Relaxed structures: BiSbSeTe2

Biaxial strain was applied to BiSbSeTe2 in the (0001) plane. Positive strain is tensile. The atoms and the rest of the lattice relaxed, so that the only stress is the imposed one.

BiSbSeTe2 (R3m), +1.2% biaxial strain in the (0001) plane, relaxed in PBE+D3(BJ) (VASP):
{"group": "R3m", "cell": {"a": 4.295, "c": 29.115}, "sites": [["Bi", "3a", 0, 0, 0.6059], ["Sb", "3a", 0, 0, 0.3946], ["Se", "3a", 0, 0, 0.0019], ["Te", "3a", 0, 0, 0.2113], ["Te", "3a", 0, 0, 0.7863]]}

BiSbSeTe2 (R3m), +2.4% biaxial strain in the (0001) plane, relaxed in PBE+D3(BJ) (VASP):
{"group": "R3m", "cell": {"a": 4.346, "c": 28.719}, "sites": [["Bi", "3a", 0, 0, 0.3941], ["Sb", "3a", 0, 0, 0.6053], ["Se", "3a", 0, 0, 0.9981], ["Te", "3a", 0, 0, 0.2137], ["Te", "3a", 0, 0, 0.7888]]}

BiSbSeTe2 (R3m), +3.6% biaxial strain in the (0001) plane, relaxed in PBE+D3(BJ) (VASP):
{"group": "R3m", "cell": {"a": 4.397, "c": 28.323}, "sites": [["Bi", "3a", 0, 0, 0.3941], ["Sb", "3a", 0, 0, 0.6052], ["Se", "3a", 0, 0, 0.9982], ["Te", "3a", 0, 0, 0.2136], ["Te", "3a", 0, 0, 0.7888]]}

BiSbSeTe2 (R3m), +3.6% biaxial strain in the (0001) plane, other dimensions held, relaxed in PBE+D3(BJ) (VASP):
{"group": "R3m", "cell": {"a": 4.397, "c": 29.507}, "sites": [["Bi", "3a", 0, 0, 0.393], ["Sb", "3a", 0, 0, 0.6065], ["Se", "3a", 0, 0, 0.9982], ["Te", "3a", 0, 0, 0.2166], ["Te", "3a", 0, 0, 0.7857]]}
